Relaxed structures: Al4B24CN27

A second C atom was put on N sites at different distances from the first, in C-doped AlB6N7. All runs used one cell of 56 atoms, in which the atoms and the lattice relaxed.

Al4B24CN27 (P1), spin-polarized, relaxed in rVV10:
56
Lattice="6.7739 3.9306 -3.3013 6.823 -3.9416 3.3855 -0.015 -7.8804 -3.3528" pbc="T T T"
Al 6.766 -3.936 -5.854
N 6.78 -3.973 -3.828
N 9.265 -4.804 -3.469
B 8.266 -3.733 -3.518
N 8.233 0.262 -3.471
N 2.845 -7.293 -3.439
N 9.645 -7.324 -3.372
B 4.288 -7.07 -3.352
B 8.732 -6.161 -3.368
B 1.937 -6.115 -3.386
N 4.846 -5.697 -3.399
N 11.65 -5.701 -3.364
B 6.291 -5.37 -3.447
N 2.46 -4.745 -3.436
B 3.93 -4.551 -3.359
B 5.822 -2.817 -3.447
N 6.234 -1.377 -3.414
B 7.679 -1.1 -3.425
N 5.846 1.164 -3.384
B 7.314 1.386 -3.368
B 11.089 -7.079 -3.304
B 10.726 -4.566 -3.332
B 5.322 -0.207 -3.334
N 7.314 -6.314 -3.189
N 4.498 -3.237 -3.183
C 8.546 -2.305 -3.205
Al 6.778 -7.888 -2.498
Al 3.382 -1.983 -2.529
Al 10.201 -1.974 -2.38
N 6.801 -7.878 -0.471
N 3.407 -1.966 -0.5
N 10.204 -1.981 -0.372
B 6.32 -9.289 -0.097
B 8.265 -7.599 -0.092
B 5.823 -6.755 -0.083
B 2.913 -3.372 -0.133
N 5.87 -2.783 -0.055
B 4.86 -1.69 -0.1
B 2.429 -0.834 -0.132
N 6.255 -5.33 -0.04
B 7.703 -5.101 0.021
B 5.344 -4.152 0.006
N 8.262 -3.725 -0.017
B 9.708 -3.389 -0.03
B 7.339 -2.585 0.027
B 11.659 -1.694 -0.011
B 9.225 -0.86 -0.03
N 1.102 -1.238 0.121
N 7.342 -10.225 0.16
N 4.502 -7.179 0.191
N 8.565 -6.245 0.18
N 3.923 -4.317 0.181
N 10.731 -4.328 0.22
N 7.898 -1.273 0.213
N 5.154 -0.337 0.189
N 11.961 -0.336 0.238

Al2B12CN13 (P1), close pair, relaxed in rVV10:
56
Lattice="6.781 3.9724 -3.3566 6.7603 -3.9188 3.3789 -0.0363 -7.9098 -3.3884" pbc="T T T"
Al 6.761 -3.932 -5.956
N 6.732 -4.045 -3.952
B 7.756 -1.01 -3.746
N 8.271 0.348 -3.728
B 8.156 -3.723 -3.552
N 2.811 -7.311 -3.517
B 1.901 -6.138 -3.452
N 4.802 -5.728 -3.485
B 6.246 -5.416 -3.536
N 2.423 -4.767 -3.487
N 9.185 -4.762 -3.493
B 5.8 -2.899 -3.542
C 6.314 -1.43 -3.479
B 7.336 1.441 -3.489
N 9.581 -7.299 -3.429
B 4.25 -7.093 -3.415
B 11.021 -7.037 -3.383
B 8.671 -6.141 -3.401
N 11.568 -5.644 -3.416
B 3.89 -4.584 -3.429
B 10.643 -4.508 -3.374
N 5.871 1.211 -3.396
B 5.373 -0.16 -3.254
N 7.263 -6.332 -3.203
N 4.472 -3.281 -3.247
C 8.375 -2.258 -3.215
Al 3.408 -1.977 -2.6
Al 6.723 -7.897 -2.498
Al 10.09 -1.884 -2.425
N 3.42 -1.937 -0.568
N 6.708 -7.86 -0.464
N 10.157 -1.932 -0.416
B 2.922 -3.333 -0.227
B 2.431 -0.819 -0.19
B 6.23 -9.278 -0.104
B 8.186 -7.582 -0.128
B 5.731 -6.73 -0.087
N 8.228 -3.702 -0.058
B 9.673 -3.348 -0.065
B 4.851 -1.668 -0.119
B 11.615 -1.629 -0.066
N 6.203 -5.316 -0.043
B 7.659 -5.083 -0.025
B 5.307 -4.134 0.011
N 5.843 -2.768 -0.049
B 7.309 -2.562 0.026
B 9.181 -0.814 -0.041
N 7.249 -10.231 0.106
N 8.525 -6.224 0.093
N 1.114 -1.232 0.087
N 4.389 -7.142 0.176
N 3.881 -4.298 0.169
N 10.706 -4.269 0.226
N 7.869 -1.249 0.244
N 5.134 -0.322 0.2
N 11.917 -0.266 0.155

Al2B12CN13 (P1), middle pair, relaxed in rVV10:
56
Lattice="6.7698 3.9439 -3.3607 6.8054 -3.9522 3.4229 -0.0108 -7.8919 -3.3871" pbc="T T T"
Al 6.776 -3.923 -5.95
N 6.796 -3.972 -3.88
N 9.25 -4.813 -3.563
B 8.284 -3.75 -3.648
B 7.709 -1.067 -3.589
N 8.236 0.284 -3.604
N 2.844 -7.295 -3.49
B 6.29 -5.373 -3.484
N 2.463 -4.742 -3.483
B 5.837 -2.823 -3.496
N 6.279 -1.387 -3.46
N 9.618 -7.318 -3.385
B 4.288 -7.077 -3.402
B 8.718 -6.173 -3.401
B 1.942 -6.114 -3.438
N 4.847 -5.699 -3.446
N 11.629 -5.693 -3.402
B 3.934 -4.554 -3.412
B 10.709 -4.567 -3.422
C 8.575 -2.291 -3.375
N 5.872 1.17 -3.391
B 7.317 1.4 -3.418
B 11.068 -7.088 -3.328
B 5.34 -0.195 -3.336
N 7.301 -6.312 -3.192
N 4.517 -3.24 -3.222
Al 3.384 -1.995 -2.559
Al 6.759 -7.898 -2.51
Al 10.193 -1.965 -2.325
N 6.771 -7.885 -0.473
N 3.404 -1.967 -0.521
C 10.182 -1.993 -0.376
B 2.911 -3.371 -0.182
B 6.303 -9.296 -0.088
B 8.241 -7.609 -0.093
B 5.781 -6.758 -0.117
B 4.85 -1.694 -0.102
B 2.432 -0.829 -0.144
N 6.222 -5.349 -0.048
B 7.674 -5.118 0.035
B 5.313 -4.175 -0.017
N 8.231 -3.758 0.009
B 9.699 -3.416 -0.041
N 5.838 -2.803 -0.046
B 11.645 -1.688 -0.022
B 9.19 -0.866 -0.037
N 4.44 -7.173 0.122
N 3.881 -4.352 0.128
B 7.319 -2.603 0.056
N 7.331 -10.227 0.177
N 8.54 -6.263 0.196
N 10.741 -4.371 0.237
N 7.846 -1.278 0.236
N 1.117 -1.239 0.15
N 5.137 -0.337 0.194
N 11.959 -0.311 0.241

Al2B12CN13 (P1), far pair, spin-polarized, relaxed in rVV10:
56
Lattice="6.7818 3.9426 -3.2735 6.8472 -3.9578 3.3844 -0.0196 -7.9152 -3.3458" pbc="T T T"
Al 6.787 -3.954 -5.859
N 6.802 -3.986 -3.816
B 8.283 -3.751 -3.494
C 2.842 -7.328 -3.438
B 4.349 -7.094 -3.365
B 1.903 -6.09 -3.352
N 4.883 -5.709 -3.394
B 6.321 -5.381 -3.439
N 9.281 -4.826 -3.445
N 2.45 -4.732 -3.419
B 3.938 -4.572 -3.355
B 5.833 -2.835 -3.436
N 6.237 -1.393 -3.386
B 7.685 -1.125 -3.379
N 8.242 0.234 -3.427
N 5.842 1.149 -3.356
N 9.669 -7.359 -3.341
B 11.116 -7.113 -3.283
B 8.756 -6.19 -3.348
N 11.66 -5.721 -3.34
B 10.74 -4.585 -3.307
B 5.318 -0.222 -3.311
B 7.31 1.349 -3.332
N 7.336 -6.339 -3.182
N 4.504 -3.256 -3.186
C 8.557 -2.327 -3.154
Al 6.805 -7.917 -2.486
Al 3.384 -2.004 -2.521
Al 10.218 -1.997 -2.342
N 6.812 -7.891 -0.457
N 3.417 -2.019 -0.499
N 10.232 -1.994 -0.33
B 6.314 -9.299 -0.08
B 8.281 -7.605 -0.078
B 5.833 -6.772 -0.075
B 2.923 -3.414 -0.125
B 4.872 -1.708 -0.093
B 2.421 -0.902 -0.145
N 6.269 -5.347 -0.023
B 7.718 -5.111 0.042
B 5.357 -4.172 0.026
N 8.278 -3.734 0.012
B 9.729 -3.405 0.005
N 5.883 -2.798 -0.031
B 11.691 -1.706 0.013
B 9.253 -0.867 -0.001
B 7.357 -2.593 0.054
N 1.089 -1.287 0.115
N 7.333 -10.227 0.194
N 4.511 -7.208 0.191
N 8.581 -6.253 0.195
N 3.936 -4.352 0.198
N 10.749 -4.356 0.236
N 7.923 -1.281 0.235
N 5.195 -0.348 0.18
N 12.001 -0.339 0.234

AlB6N7 (P1), relaxed in rVV10:
56
Lattice="6.8038 3.9269 -3.3173 6.8034 -3.9269 3.3168 0.0002 -7.8544 -3.3177" pbc="T T T"
Al 6.806 -3.93 -5.843
N 6.805 -3.93 -3.82
N 2.865 -7.272 -3.409
N 9.666 -7.276 -3.409
B 4.311 -7.04 -3.354
B 11.111 -7.04 -3.354
B 1.952 -6.103 -3.354
B 8.759 -6.101 -3.354
N 4.867 -5.665 -3.409
N 11.674 -5.667 -3.409
B 6.316 -5.334 -3.442
N 2.475 -4.734 -3.408
N 9.279 -4.731 -3.408
B 3.944 -4.529 -3.353
B 10.75 -4.53 -3.354
B 8.265 -3.646 -3.442
B 5.831 -2.806 -3.444
N 6.259 -1.384 -3.408
B 7.705 -1.15 -3.352
B 5.354 -0.209 -3.354
N 8.27 0.222 -3.408
N 5.876 1.159 -3.409
B 7.345 1.359 -3.353
N 7.341 -6.269 -3.185
N 4.506 -3.216 -3.183
N 8.566 -2.29 -3.184
Al 6.804 -7.851 -2.526
Al 3.4 -1.964 -2.525
Al 10.208 -1.963 -2.526
N 6.804 -7.854 -0.504
N 3.399 -1.966 -0.503
N 10.206 -1.965 -0.503
B 6.317 -9.259 -0.125
B 8.264 -7.575 -0.126
B 5.833 -6.729 -0.125
N 6.264 -5.308 -0.091
N 8.27 -3.703 -0.092
B 2.913 -3.371 -0.125
B 9.717 -3.369 -0.125
N 5.874 -2.766 -0.091
B 4.859 -1.682 -0.126
B 11.667 -1.682 -0.127
B 2.43 -0.838 -0.125
B 9.232 -0.842 -0.125
B 7.709 -5.077 -0.036
B 5.356 -4.135 -0.035
B 7.345 -2.568 -0.035
N 7.338 -10.199 0.133
N 4.509 -7.144 0.133
N 8.564 -6.221 0.133
N 3.939 -4.306 0.133
N 10.74 -4.308 0.133
N 1.107 -1.257 0.133
N 7.906 -1.255 0.134
N 5.165 -0.329 0.134
N 11.968 -0.328 0.133
